Relaxed structures: CoTeS2

One point defect at a time was put into CoTeS2: Co-on-S antisite; Co vacancy. The perfect cell has 28 atoms. Its lattice was held, and the atoms relaxed.

CoTeS2 (R-3m), relaxed in PBEsol:
{"group": "R-3m", "cell": {"a": 3.381, "c": 22.504}, "sites": [["Co", "3a", 0, 0, 0], ["S", "6c", 0, 0, 0.3818], ["Te", "3b", 0, 0, 0.5]]}

CoTeS2 (R-3m), relaxed in r2SCAN+rVV10:
{"group": "R-3m", "cell": {"a": 3.404, "c": 22.651}, "sites": [["Co", "3a", 0, 0, 0], ["S", "6c", 0, 0, 0.3829], ["Te", "3b", 0, 0, 0.5]]}

A neutral Co-on-S antisite in CoTeS2 (R-3m), 28-atom cell, relaxed in r2SCAN:
{"group": "R3", "cell": {"a": 9.051, "c": 22.699}, "sites": [["Co", "3a", 0, 0, 0.3424], ["Co", "3a", 0, 0, 0.7139], ["Co", "9b", 0.0482, 0.2461, 0.3808], ["Co", "9b", 0.1424, 0.712, 0.7124], ["S", "3a", 0, 0, 0.0957], ["S", "9b", 0.0473, 0.2378, 0.9974], ["S", "9b", 0.057, 0.2396, 0.7636], ["S", "9b", 0.1445, 0.715, 0.3303], ["S", "9b", 0.1454, 0.7111, 0.0928], ["Te", "3a", 0, 0, 0.24], ["Te", "9b", 0.0755, 0.2526, 0.8795], ["Te", "9b", 0.1358, 0.6958, 0.2125]]}

A neutral Co-on-S antisite in CoTeS2 (R-3m), 28-atom cell, relaxed in PBEsol:
{"group": "R3", "cell": {"a": 8.945, "c": 22.504}, "sites": [["Co", "3a", 0, 0, 0.3404], ["Co", "3a", 0, 0, 0.7142], ["Co", "9b", 0.0484, 0.2452, 0.3811], ["Co", "9b", 0.1428, 0.7131, 0.7127], ["S", "3a", 0, 0, 0.0952], ["S", "9b", 0.0471, 0.2378, 0.9984], ["S", "9b", 0.0551, 0.2391, 0.763], ["S", "9b", 0.144, 0.7144, 0.3313], ["S", "9b", 0.1448, 0.7117, 0.0923], ["Te", "3a", 0, 0, 0.237], ["Te", "9b", 0.0676, 0.2516, 0.8801], ["Te", "9b", 0.1326, 0.695, 0.2122]]}

A neutral Co-on-S antisite in CoTeS2 (R-3m), 28-atom cell, relaxed in r2SCAN+rVV10:
{"group": "R3", "cell": {"a": 9.007, "c": 22.651}, "sites": [["Co", "3a", 0, 0, 0.2861], ["Co", "3a", 0, 0, 0.6582], ["Co", "9b", 0.0455, 0.8092, 0.9541], ["Co", "9b", 0.1358, 0.4209, 0.2858], ["S", "3a", 0, 0, 0.9037], ["S", "9b", 0.0448, 0.812, 0.5735], ["S", "9b", 0.0484, 0.811, 0.3365], ["S", "9b", 0.1428, 0.4289, 0.6694], ["S", "9b", 0.1505, 0.4273, 0.9028], ["Te", "3a", 0, 0, 0.7609], ["Te", "9b", 0.0311, 0.8032, 0.4544], ["Te", "9b", 0.1549, 0.4155, 0.7871]]}

A neutral Co vacancy in CoTeS2 (R-3m), 28-atom cell, relaxed in r2SCAN:
{"group": "R-3", "cell": {"a": 9.051, "c": 22.699}, "sites": [["Co", "18f", 0.0465, 0.2363, 0.6657], ["S", "6c", 0, 0, 0.3828], ["S", "18f", 0.0441, 0.2427, 0.0508], ["S", "18f", 0.0475, 0.2377, 0.285], ["Te", "3b", 0, 0, 0.5], ["Te", "18f", 0.0348, 0.2545, 0.1592]]}

A neutral Co vacancy in CoTeS2 (R-3m), 28-atom cell, relaxed in PBEsol:
{"group": "R-3", "cell": {"a": 8.945, "c": 22.504}, "sites": [["Co", "18f", 0.0484, 0.2378, 0.6658], ["S", "6c", 0, 0, 0.3814], ["S", "18f", 0.0448, 0.2402, 0.0497], ["S", "18f", 0.0486, 0.2387, 0.2857], ["Te", "3b", 0, 0, 0.5], ["Te", "18f", 0.0379, 0.2523, 0.1604]]}

A neutral Co vacancy in CoTeS2 (R-3m), 28-atom cell, relaxed in r2SCAN+rVV10:
{"group": "R-3", "cell": {"a": 9.007, "c": 22.651}, "sites": [["Co", "18f", 0.0469, 0.8101, 0.6658], ["S", "6c", 0, 0, 0.3829], ["S", "18f", 0.0444, 0.8031, 0.0508], ["S", "18f", 0.0477, 0.8098, 0.2847], ["Te", "3b", 0, 0, 0.5], ["Te", "18f", 0.0362, 0.7831, 0.1595]]}
